Relaxed structures: Zn2Ga2O5

In Zn2Ga2O5, every Zn atom was replaced by Mg, Cu or Cd. Each began in the structure of Zn2Ga2O5, and the atoms and the lattice relaxed within its symmetry.

Zn2Ga2O5 (R3m), relaxed in r2SCAN (our DFT code):
{"group": "R3m", "cell": {"a": 3.176, "c": 33.636}, "sites": [["Ga", "3a", 0, 0, 0.4202], ["Ga", "3a", 0, 0, 0.5868], ["O", "3a", 0, 0, 0.0585], ["O", "3a", 0, 0, 0.5272], ["O", "3a", 0, 0, 0.6462], ["O", "3a", 0, 0, 0.7817], ["O", "3a", 0, 0, 0.92], ["Zn", "3a", 0, 0, 0], ["Zn", "3a", 0, 0, 0.8402]]}

Zn2Ga2O5 (R3m), relaxed in vdW-DF3-opt1 (Quantum ESPRESSO):
{"group": "R3m", "cell": {"a": 3.185, "c": 33.605}, "sites": [["Ga", "3a", 0, 0, 0.4132], ["Ga", "3a", 0, 0, 0.5798], ["O", "3a", 0, 0, 0.08], ["O", "3a", 0, 0, 0.2182], ["O", "3a", 0, 0, 0.3535], ["O", "3a", 0, 0, 0.473], ["O", "3a", 0, 0, 0.9416], ["Zn", "3a", 0, 0, 0.1598], ["Zn", "3a", 0, 0, 0.9999]]}

Zn2Ga2O5 (R3m), relaxed in PBEsol+U (our DFT code):
{"group": "R3m", "cell": {"a": 3.188, "c": 33.638}, "sites": [["Ga", "3a", 0, 0, 0.4132], ["Ga", "3a", 0, 0, 0.5798], ["O", "3a", 0, 0, 0.08], ["O", "3a", 0, 0, 0.2183], ["O", "3a", 0, 0, 0.3538], ["O", "3a", 0, 0, 0.4727], ["O", "3a", 0, 0, 0.9414], ["Zn", "3a", 0, 0, 0.0001], ["Zn", "3a", 0, 0, 0.1596]]}

Zn2Ga2O5 (R3m), relaxed in r2SCAN+D3(BJ) (our DFT code):
{"group": "R3m", "cell": {"a": 3.168, "c": 33.54}, "sites": [["Ga", "3a", 0, 0, 0.4202], ["Ga", "3a", 0, 0, 0.5868], ["O", "3a", 0, 0, 0.0585], ["O", "3a", 0, 0, 0.5272], ["O", "3a", 0, 0, 0.6462], ["O", "3a", 0, 0, 0.7817], ["O", "3a", 0, 0, 0.92], ["Zn", "3a", 0, 0, 0.0001], ["Zn", "3a", 0, 0, 0.8402]]}

Mg2Ga2O5 (R3m), relaxed in PBEsol (VASP):
{"group": "R3m", "cell": {"a": 3.22, "c": 32.959}, "sites": [["Ga", "3a", 0, 0, 0.4132], ["Ga", "3a", 0, 0, 0.5797], ["Mg", "3a", 0, 0, 0.0021], ["Mg", "3a", 0, 0, 0.1576], ["O", "3a", 0, 0, 0.0801], ["O", "3a", 0, 0, 0.2176], ["O", "3a", 0, 0, 0.3535], ["O", "3a", 0, 0, 0.4732], ["O", "3a", 0, 0, 0.9421]]}

Mg2Ga2O5 (R3m), relaxed in PBEsol+U (our DFT code):
{"group": "R3m", "cell": {"a": 3.219, "c": 32.958}, "sites": [["Ga", "3a", 0, 0, 0.4203], ["Ga", "3a", 0, 0, 0.5868], ["Mg", "3a", 0, 0, 0.8424], ["Mg", "3a", 0, 0, 0.9979], ["O", "3a", 0, 0, 0.0579], ["O", "3a", 0, 0, 0.5269], ["O", "3a", 0, 0, 0.6465], ["O", "3a", 0, 0, 0.7824], ["O", "3a", 0, 0, 0.92]]}

Mg2Ga2O5 (R3m), relaxed in r2SCAN+D3(BJ) (our DFT code):
{"group": "R3m", "cell": {"a": 3.198, "c": 32.839}, "sites": [["Ga", "3a", 0, 0, 0.4203], ["Ga", "3a", 0, 0, 0.5868], ["Mg", "3a", 0, 0, 0.8423], ["Mg", "3a", 0, 0, 0.998], ["O", "3a", 0, 0, 0.0578], ["O", "3a", 0, 0, 0.5268], ["O", "3a", 0, 0, 0.6466], ["O", "3a", 0, 0, 0.7825], ["O", "3a", 0, 0, 0.92]]}

Cu2Ga2O5 (R3m), spin-polarized, relaxed in PBEsol (VASP):
{"group": "R3m", "cell": {"a": 3.133, "c": 34.23}, "sites": [["Cu", "3a", 0, 0, 0.1614], ["Cu", "3a", 0, 0, 0.9994], ["Ga", "3a", 0, 0, 0.4136], ["Ga", "3a", 0, 0, 0.5803], ["O", "3a", 0, 0, 0.0789], ["O", "3a", 0, 0, 0.2183], ["O", "3a", 0, 0, 0.3531], ["O", "3a", 0, 0, 0.4723], ["O", "3a", 0, 0, 0.9417]]}

Cu2Ga2O5 (R3m), spin-polarized, relaxed in PBEsol+U (our DFT code):
{"group": "R3m", "cell": {"a": 3.124, "c": 34.574}, "sites": [["Cu", "3a", 0, 0, 0.0018], ["Cu", "3a", 0, 0, 0.8383], ["Ga", "3a", 0, 0, 0.4201], ["Ga", "3a", 0, 0, 0.5868], ["O", "3a", 0, 0, 0.0588], ["O", "3a", 0, 0, 0.5282], ["O", "3a", 0, 0, 0.6454], ["O", "3a", 0, 0, 0.7815], ["O", "3a", 0, 0, 0.9201]]}

Cu2Ga2O5 (R3m), spin-polarized, relaxed in r2SCAN+D3(BJ) (our DFT code):
{"group": "R3m", "cell": {"a": 3.11, "c": 34.347}, "sites": [["Cu", "3a", 0, 0, 0.0014], ["Cu", "3a", 0, 0, 0.8388], ["Ga", "3a", 0, 0, 0.4201], ["Ga", "3a", 0, 0, 0.5868], ["O", "3a", 0, 0, 0.0586], ["O", "3a", 0, 0, 0.5279], ["O", "3a", 0, 0, 0.6456], ["O", "3a", 0, 0, 0.7816], ["O", "3a", 0, 0, 0.9201]]}

Cd2Ga2O5 (R3m), relaxed in r2SCAN (our DFT code):
{"group": "R3m", "cell": {"a": 3.274, "c": 36.418}, "sites": [["Cd", "3a", 0, 0, 0.0011], ["Cd", "3a", 0, 0, 0.8391], ["Ga", "3a", 0, 0, 0.4201], ["Ga", "3a", 0, 0, 0.5868], ["O", "3a", 0, 0, 0.0615], ["O", "3a", 0, 0, 0.5328], ["O", "3a", 0, 0, 0.6408], ["O", "3a", 0, 0, 0.7787], ["O", "3a", 0, 0, 0.9201]]}

Cd2Ga2O5 (R3m), relaxed in vdW-DF3-opt1 (Quantum ESPRESSO):
{"group": "R3m", "cell": {"a": 3.279, "c": 36.364}, "sites": [["Cd", "3a", 0, 0, 0.161], ["Cd", "3a", 0, 0, 0.9987], ["Ga", "3a", 0, 0, 0.4132], ["Ga", "3a", 0, 0, 0.5799], ["O", "3a", 0, 0, 0.0799], ["O", "3a", 0, 0, 0.2212], ["O", "3a", 0, 0, 0.359], ["O", "3a", 0, 0, 0.4675], ["O", "3a", 0, 0, 0.9386]]}

Cd2Ga2O5 (R3m), relaxed in PBEsol+U (our DFT code):
{"group": "R3m", "cell": {"a": 3.279, "c": 36.289}, "sites": [["Cd", "3a", 0, 0, 0.0012], ["Cd", "3a", 0, 0, 0.839], ["Ga", "3a", 0, 0, 0.4201], ["Ga", "3a", 0, 0, 0.5868], ["O", "3a", 0, 0, 0.0615], ["O", "3a", 0, 0, 0.5325], ["O", "3a", 0, 0, 0.6411], ["O", "3a", 0, 0, 0.7788], ["O", "3a", 0, 0, 0.9201]]}

Cd2Ga2O5 (R3m), relaxed in r2SCAN+D3(BJ) (our DFT code):
{"group": "R3m", "cell": {"a": 3.262, "c": 36.349}, "sites": [["Cd", "3a", 0, 0, 0.161], ["Cd", "3a", 0, 0, 0.9988], ["Ga", "3a", 0, 0, 0.4132], ["Ga", "3a", 0, 0, 0.5799], ["O", "3a", 0, 0, 0.0799], ["O", "3a", 0, 0, 0.2213], ["O", "3a", 0, 0, 0.3592], ["O", "3a", 0, 0, 0.4672], ["O", "3a", 0, 0, 0.9385]]}

Cd2Ga2O5 (R3m), held on the lattice of Zn2Ga2O5, relaxed in r2SCAN (our DFT code):
{"group": "R3m", "cell": {"a": 3.176, "c": 33.636}, "sites": [["Cd", "3a", 0, 0, 0.0017], ["Cd", "3a", 0, 0, 0.8386], ["Ga", "3a", 0, 0, 0.4201], ["Ga", "3a", 0, 0, 0.5868], ["O", "3a", 0, 0, 0.0624], ["O", "3a", 0, 0, 0.5318], ["O", "3a", 0, 0, 0.6417], ["O", "3a", 0, 0, 0.7779], ["O", "3a", 0, 0, 0.9201]]}

Cd2Ga2O5 (R3m), held on the lattice of Zn2Ga2O5, relaxed in PBEsol (VASP):
{"group": "R3m", "cell": {"a": 3.187, "c": 33.656}, "sites": [["Cd", "3a", 0, 0, 0.1616], ["Cd", "3a", 0, 0, 0.9981], ["Ga", "3a", 0, 0, 0.4132], ["Ga", "3a", 0, 0, 0.5799], ["O", "3a", 0, 0, 0.0799], ["O", "3a", 0, 0, 0.2223], ["O", "3a", 0, 0, 0.3582], ["O", "3a", 0, 0, 0.4682], ["O", "3a", 0, 0, 0.9374]]}

Cd2Ga2O5 (R3m), held on the lattice of Zn2Ga2O5, relaxed in PBEsol+U (our DFT code):
{"group": "R3m", "cell": {"a": 3.188, "c": 33.638}, "sites": [["Cd", "3a", 0, 0, 0.1615], ["Cd", "3a", 0, 0, 0.9983], ["Ga", "3a", 0, 0, 0.4132], ["Ga", "3a", 0, 0, 0.5799], ["O", "3a", 0, 0, 0.0799], ["O", "3a", 0, 0, 0.2222], ["O", "3a", 0, 0, 0.3581], ["O", "3a", 0, 0, 0.4684], ["O", "3a", 0, 0, 0.9376]]}

Cd2Ga2O5 (R3m), held on the lattice of Zn2Ga2O5, relaxed in r2SCAN+D3(BJ) (our DFT code):
{"group": "R3m", "cell": {"a": 3.168, "c": 33.539}, "sites": [["Cd", "3a", 0, 0, 0.0017], ["Cd", "3a", 0, 0, 0.8385], ["Ga", "3a", 0, 0, 0.4201], ["Ga", "3a", 0, 0, 0.5868], ["O", "3a", 0, 0, 0.0624], ["O", "3a", 0, 0, 0.5318], ["O", "3a", 0, 0, 0.6417], ["O", "3a", 0, 0, 0.7778], ["O", "3a", 0, 0, 0.9201]]}
